Relaxed structures: Ba3CaAu

In Ba3CaAu, one Ca atom in 7 was replaced by Na, La or Hf. All runs used one cell of 35 atoms, in which the atoms and the lattice relaxed.

Ba3CaAu (R-3m), relaxed in r2SCAN:
{"group": "R-3m", "cell": {"a": 9.123, "c": 11.216}, "sites": [["Au", "3b", 0, 0, 0.5], ["Ba", "9e", 0, 0.5, 0], ["Ca", "3a", 0, 0, 0]]}

Ba3CaAu (R-3m), relaxed in PBEsol:
{"group": "R-3m", "cell": {"a": 8.921, "c": 10.978}, "sites": [["Au", "3b", 0, 0, 0.5], ["Ba", "9e", 0, 0.5, 0], ["Ca", "3a", 0, 0, 0]]}

Ba3CaAu (R-3m), relaxed in r2SCAN+SOC:
{"group": "R-3m", "cell": {"a": 9.107, "c": 11.195}, "sites": [["Au", "3b", 0, 0, 0.5], ["Ba", "9e", 0, 0.5, 0], ["Ca", "3a", 0, 0, 0]]}

Ba3CaAu (R-3m), relaxed in HSE06:
{"group": "R-3m", "cell": {"a": 9.177, "c": 11.285}, "sites": [["Au", "3b", 0, 0, 0.5], ["Ba", "9e", 0, 0.5, 0], ["Ca", "3a", 0, 0, 0]]}

Ba3CaAu (R-3m), relaxed in HISS:
{"group": "R-3m", "cell": {"a": 9.21, "c": 11.327}, "sites": [["Au", "3b", 0, 0, 0.5], ["Ba", "9e", 0, 0.5, 0], ["Ca", "3a", 0, 0, 0]]}

Na substituting for Ca in Ba3CaAu (R-3m), 1 in 7, relaxed in r2SCAN:
{"group": "R-3", "cell": {"a": 24.138, "c": 11.228}, "sites": [["Au", "3b", 0, 0, 0.5], ["Au", "18f", 0.0476, 0.2379, 0.1665], ["Ba", "9e", 0, 0.5, 0], ["Ba", "18f", 0.0235, 0.6183, 0.3347], ["Ba", "18f", 0.0237, 0.1196, 0.3353], ["Ba", "18f", 0.0716, 0.8566, 0.0001], ["Ca", "18f", 0.0475, 0.2384, 0.666], ["Na", "3a", 0, 0, 0]]}

Na substituting for Ca in Ba3CaAu (R-3m), 1 in 7, relaxed in PBEsol:
{"group": "R-3", "cell": {"a": 23.612, "c": 10.989}, "sites": [["Au", "3b", 0, 0, 0.5], ["Au", "18f", 0.0476, 0.238, 0.1665], ["Ba", "9e", 0, 0.5, 0], ["Ba", "18f", 0.0236, 0.6185, 0.3344], ["Ba", "18f", 0.0237, 0.1196, 0.3353], ["Ba", "18f", 0.0717, 0.8566, 0.0001], ["Ca", "18f", 0.0475, 0.2384, 0.6661], ["Na", "3a", 0, 0, 0]]}

Na substituting for Ca in Ba3CaAu (R-3m), 1 in 7, relaxed in HSE06:
{"group": "R-3", "cell": {"a": 24.276, "c": 11.298}, "sites": [["Au", "3b", 0, 0, 0.5], ["Au", "18f", 0.0477, 0.238, 0.1665], ["Ba", "9e", 0, 0.5, 0], ["Ba", "18f", 0.0236, 0.6184, 0.3347], ["Ba", "18f", 0.0238, 0.1197, 0.3353], ["Ba", "18f", 0.0716, 0.8566, 0], ["Ca", "18f", 0.0475, 0.2384, 0.6662], ["Na", "3a", 0, 0, 0]]}

Na substituting for Ca in Ba3CaAu (R-3m), 1 in 7, relaxed in HISS:
{"group": "R-3", "cell": {"a": 24.362, "c": 11.339}, "sites": [["Au", "3b", 0, 0, 0.5], ["Au", "18f", 0.0477, 0.238, 0.1665], ["Ba", "9e", 0, 0.5, 0], ["Ba", "18f", 0.0236, 0.6185, 0.3346], ["Ba", "18f", 0.0239, 0.1197, 0.3355], ["Ba", "18f", 0.0717, 0.8565, 0], ["Ca", "18f", 0.0475, 0.2384, 0.6663], ["Na", "3a", 0, 0, 0]]}

La substituting for Ca in Ba3CaAu (R-3m), 1 in 7, relaxed in r2SCAN:
{"group": "R-3", "cell": {"a": 24.108, "c": 11.192}, "sites": [["Au", "3b", 0, 0, 0.5], ["Au", "18f", 0.0477, 0.2385, 0.1671], ["Ba", "9e", 0, 0.5, 0], ["Ba", "18f", 0.0237, 0.6192, 0.3332], ["Ba", "18f", 0.024, 0.118, 0.3301], ["Ba", "18f", 0.0709, 0.8582, 0.9999], ["Ca", "18f", 0.0478, 0.2379, 0.6664], ["La", "3a", 0, 0, 0]]}

La substituting for Ca in Ba3CaAu (R-3m), 1 in 7, relaxed in PBEsol:
{"group": "R-3", "cell": {"a": 23.575, "c": 10.95}, "sites": [["Au", "3b", 0, 0, 0.5], ["Au", "18f", 0.0477, 0.2385, 0.1671], ["Ba", "9e", 0, 0.5, 0], ["Ba", "18f", 0.0233, 0.6185, 0.3349], ["Ba", "18f", 0.0236, 0.1177, 0.3296], ["Ba", "18f", 0.0704, 0.8588, 0.0003], ["Ca", "18f", 0.0476, 0.2381, 0.6655], ["La", "3a", 0, 0, 0]]}

La substituting for Ca in Ba3CaAu (R-3m), 1 in 7, relaxed in HSE06:
{"group": "R-3", "cell": {"a": 24.245, "c": 11.262}, "sites": [["Au", "3b", 0, 0, 0.5], ["Au", "18f", 0.0477, 0.2385, 0.1672], ["Ba", "9e", 0, 0.5, 0], ["Ba", "18f", 0.0237, 0.6192, 0.3331], ["Ba", "18f", 0.0239, 0.1177, 0.3294], ["Ba", "18f", 0.0707, 0.8584, 0.9999], ["Ca", "18f", 0.0478, 0.2379, 0.6667], ["La", "3a", 0, 0, 0]]}

La substituting for Ca in Ba3CaAu (R-3m), 1 in 7, relaxed in HISS:
{"group": "R-3", "cell": {"a": 24.331, "c": 11.301}, "sites": [["Au", "3b", 0, 0, 0.5], ["Au", "18f", 0.0477, 0.2385, 0.1672], ["Ba", "9e", 0, 0.5, 0], ["Ba", "18f", 0.0237, 0.6193, 0.3329], ["Ba", "18f", 0.0239, 0.1178, 0.3295], ["Ba", "18f", 0.0707, 0.8583, 0.9999], ["Ca", "18f", 0.0478, 0.2378, 0.6669], ["La", "3a", 0, 0, 0]]}

Hf substituting for Ca in Ba3CaAu (R-3m), 1 in 7, relaxed in r2SCAN:
{"group": "R-3", "cell": {"a": 23.983, "c": 11.141}, "sites": [["Au", "3b", 0, 0, 0.5], ["Au", "18f", 0.0476, 0.2383, 0.1667], ["Ba", "9e", 0, 0.5, 0], ["Ba", "18f", 0.0211, 0.1138, 0.3212], ["Ba", "18f", 0.0216, 0.6159, 0.3414], ["Ba", "18f", 0.0669, 0.8634, 0.003], ["Ca", "18f", 0.0467, 0.2383, 0.6586], ["Hf", "3a", 0, 0, 0]]}

Hf substituting for Ca in Ba3CaAu (R-3m), 1 in 7, relaxed in PBEsol:
{"group": "R-3", "cell": {"a": 23.464, "c": 10.898}, "sites": [["Au", "3b", 0, 0, 0.5], ["Au", "18f", 0.0477, 0.2385, 0.1669], ["Ba", "9e", 0, 0.5, 0], ["Ba", "18f", 0.0209, 0.1136, 0.3206], ["Ba", "18f", 0.0213, 0.6154, 0.3424], ["Ba", "18f", 0.0666, 0.8636, 0.0034], ["Ca", "18f", 0.0466, 0.2379, 0.6584], ["Hf", "3a", 0, 0, 0]]}

Hf substituting for Ca in Ba3CaAu (R-3m), 1 in 7, relaxed in r2SCAN+SOC:
{"group": "R-3", "cell": {"a": 23.951, "c": 11.121}, "sites": [["Au", "3b", 0, 0, 0.5], ["Au", "18f", 0.0476, 0.2382, 0.1667], ["Ba", "9e", 0, 0.5, 0], ["Ba", "18f", 0.0215, 0.1139, 0.3212], ["Ba", "18f", 0.0219, 0.6165, 0.3402], ["Ba", "18f", 0.0673, 0.8632, 0.0023], ["Ca", "18f", 0.0469, 0.2383, 0.6597], ["Hf", "3a", 0, 0, 0]]}

Hf substituting for Ca in Ba3CaAu (R-3m), 1 in 7, relaxed in HSE06:
{"group": "R-3", "cell": {"a": 24.131, "c": 11.203}, "sites": [["Au", "3b", 0, 0, 0.5], ["Au", "18f", 0.0476, 0.2382, 0.1667], ["Ba", "9e", 0, 0.5, 0], ["Ba", "18f", 0.0214, 0.1134, 0.3198], ["Ba", "18f", 0.0222, 0.6168, 0.3394], ["Ba", "18f", 0.0672, 0.8634, 0.0023], ["Ca", "18f", 0.0469, 0.2383, 0.6601], ["Hf", "3a", 0, 0, 0]]}

Hf substituting for Ca in Ba3CaAu (R-3m), 1 in 7, relaxed in HISS:
{"group": "R-3", "cell": {"a": 24.212, "c": 11.245}, "sites": [["Au", "3b", 0, 0, 0.5], ["Au", "18f", 0.0476, 0.2381, 0.1667], ["Ba", "9e", 0, 0.5, 0], ["Ba", "18f", 0.0214, 0.1134, 0.3197], ["Ba", "18f", 0.0222, 0.6167, 0.3395], ["Ba", "18f", 0.0672, 0.8637, 0.0021], ["Ca", "18f", 0.0469, 0.2384, 0.6598], ["Hf", "3a", 0, 0, 0]]}
